Computed properties of Co2SnSe4 (I-42m)

Co2SnSe4 was derived from Cu2SnSe4 (I-42m) by replacing Cu by Co.

How was it computed?
Structure relaxed by PBE in a DFT program. Relaxed separately: the machine-learned potential SevenNet-0 and r2SCAN.

Computing times, on virtual CPUs of a shared Intel Xeon (Granite Rapids) server
Method | k-points | One run
PBE | 8×8×8 | 98 s on 2 CPUs
r2SCAN | 8×8×8 | 2.9 min on 1 CPU
HSE06 | 5×5×5 | 7.7 min on 2 CPUs
SevenNet-0 | n/a | under 1 s on 1 CPU
One run is the wall time to compute the 7-atom cell from scratch, at fixed geometry with those k-points, plus any analysis of its bands, orbitals and charges, which differs between methods.

The density of states is a broadened average over interpolated bands, and can be 20% or more from the value at the Fermi level itself. The properties listed below are for a state without spin. A further run found that under PBE a magnetic state lies lower, so the missing moment comes from the set-up and isn't that functional's prediction.

What does the calculation predict?
Formation energy (eV/atom): PBE gives −0.134, SevenNet-0 gives −0.178, r2SCAN gives −0.109
Volume per atom (Å³): PBE gives 23.76, SevenNet-0 gives 23.78, r2SCAN gives 22.98
Bulk modulus (GPa): SevenNet-0 gives 27
Density of states at E_F (states/eV per atom): PBE gives 0.93, r2SCAN gives 0.80

It has no band gap in PBE, and the states at the Fermi level are mainly Co d.

What is known of its stability?
At 0 K, SevenNet-0 finds no imaginary vibration in a supercell of 56 atoms.

Where are the atoms?
The crystal is tetragonal (I-42m). Its primitive cell in extended XYZ format, in Å:
7
Lattice="-2.7485 2.7485 5.5042 2.7485 -2.7485 5.5042 2.7485 2.7485 -5.5042" pbc="T T T"
Co 2.749 0 2.752
Co 0 2.749 2.752
Se -1.541 1.541 3.915
Se 1.207 1.207 1.589
Se 1.541 1.541 7.094
Se 1.541 -1.541 3.915
Sn 0 0 5.504